Relaxed structures: Cu2CdSiS4

In Cu2CdSiS4, every Cd atom was replaced by Mg or Ca. Each began in the structure of Cu2CdSiS4, and the atoms and the lattice relaxed within its symmetry.

Cu2CdSiS4 (I-42m), relaxed in LDA (ABINIT):
{"group": "I-42m", "cell": {"a": 5.343, "c": 10.124}, "sites": [["Cd", "2a", 0, 0, 0], ["Cu", "4d", 0, 0.5, 0.25], ["S", "8i", 0.2214, 0.2214, 0.6317], ["Si", "2b", 0, 0, 0.5]]}

Cu2MgSiS4 (I-42m), relaxed in LDA (ABINIT):
{"group": "I-42m", "cell": {"a": 5.32, "c": 10.006}, "sites": [["Cu", "4d", 0, 0.5, 0.25], ["Mg", "2a", 0, 0, 0], ["S", "8i", 0.226, 0.226, 0.6289], ["Si", "2b", 0, 0, 0.5]]}

Cu2CaSiS4 (I-42m), relaxed in LDA (ABINIT):
{"group": "I-42m", "cell": {"a": 5.74, "c": 8.996}, "sites": [["Ca", "2a", 0, 0, 0], ["Cu", "4d", 0, 0.5, 0.25], ["S", "8i", 0.209, 0.209, 0.6405], ["Si", "2b", 0, 0, 0.5]]}

Cu2MgSiS4 (I-42m), held on the lattice of Cu2CdSiS4, relaxed in r2SCAN (VASP):
{"group": "I-42m", "cell": {"a": 5.46, "c": 10.246}, "sites": [["Cu", "4d", 0, 0.5, 0.25], ["Mg", "2a", 0, 0, 0], ["S", "8i", 0.224, 0.224, 0.6253], ["Si", "2b", 0, 0, 0.5]]}

Cu2MgSiS4 (I-42m), held on the lattice of Cu2CdSiS4, relaxed in PBEsol (VASP):
{"group": "I-42m", "cell": {"a": 5.412, "c": 10.217}, "sites": [["Cu", "4d", 0, 0.5, 0.25], ["Mg", "2a", 0, 0, 0], ["S", "8i", 0.2247, 0.2247, 0.6276], ["Si", "2b", 0, 0, 0.5]]}

Cu2MgSiS4 (I-42m), held on the lattice of Cu2CdSiS4, relaxed in LDA (ABINIT):
{"group": "I-42m", "cell": {"a": 5.343, "c": 10.125}, "sites": [["Cu", "4d", 0, 0.5, 0.25], ["Mg", "2a", 0, 0, 0], ["S", "8i", 0.2255, 0.2255, 0.6286], ["Si", "2b", 0, 0, 0.5]]}
